Relaxed structures: Sb2Se3

A second layer was laid on a sheet of Sb2Se3, in different stackings. The atoms and the in-plane lattice relaxed, and the threefold axis kept the layers from sliding.

A sheet of Sb2Se3, relaxed in PBE+D3(BJ) (VASP):
5
Lattice="4.0046 0 0 -2.0023 3.4681 0 0 0 19.8519" pbc="T T F"
Se 0 2.312 6.479
Sb 2.002 1.156 8.049
Se 0 0 9.926
Sb 0 2.312 11.803
Se 2.002 1.156 13.373

A sheet of Sb2Se3, two layers, parallel, Se over Sb, relaxed in PBE+D3(BJ) (VASP):
10
Lattice="4.0055 0 0 -2.0027 3.4688 0 0 0 29.6887" pbc="T T F"
Se 2.003 1.156 6.543
Sb 0 0 8.11
Se 0 2.313 9.988
Sb 2.003 1.156 11.856
Se 0 0 13.429
Se 2.003 1.156 16.259
Sb 0 0 17.832
Se 0 2.313 19.701
Sb 2.003 1.156 21.578
Se 0 0 23.146

A sheet of Sb2Se3, two layers, parallel, Se over a deeper Se, relaxed in PBE+D3(BJ) (VASP):
10
Lattice="4.0128 0 0 -2.0064 3.4752 0 0 0 29.6887" pbc="T T F"
Se 2.006 1.158 6.705
Sb 0 0 8.267
Se 0 2.317 10.142
Sb 2.006 1.158 12.008
Se 0 0 13.583
Se 0 2.317 16.106
Sb 2.006 1.158 17.68
Se 0 0 19.546
Sb 0 2.317 21.422
Se 2.006 1.158 22.983

A sheet of Sb2Se3, two layers, turned 180°, Se over Se, relaxed in PBE+D3(BJ) (VASP):
10
Lattice="4.0014 0 0 -2.0007 3.4654 0 0 0 30.3887" pbc="T T F"
Se 2.001 1.155 6.541
Sb 0 0 8.111
Se 0 2.31 9.989
Sb 2.001 1.155 11.862
Se 0 0 13.437
Se 0 0 16.951
Sb 2.001 1.155 18.527
Se 0 2.31 20.4
Sb 0 0 22.278
Se 2.001 1.155 23.847

A sheet of Sb2Se3, two layers, turned 180°, Se over a deeper Se, relaxed in PBE+D3(BJ) (VASP):
10
Lattice="4.0063 0 0 -2.0032 3.4696 0 0 0 29.6887" pbc="T T F"
Se 2.003 1.157 6.621
Sb 0 0 8.189
Se 0 2.313 10.066
Sb 2.003 1.157 11.94
Se 0 0 13.514
Se 0 2.313 16.176
Sb 0 0 17.751
Se 2.003 1.157 19.621
Sb 0 2.313 21.499
Se 0 0 23.065
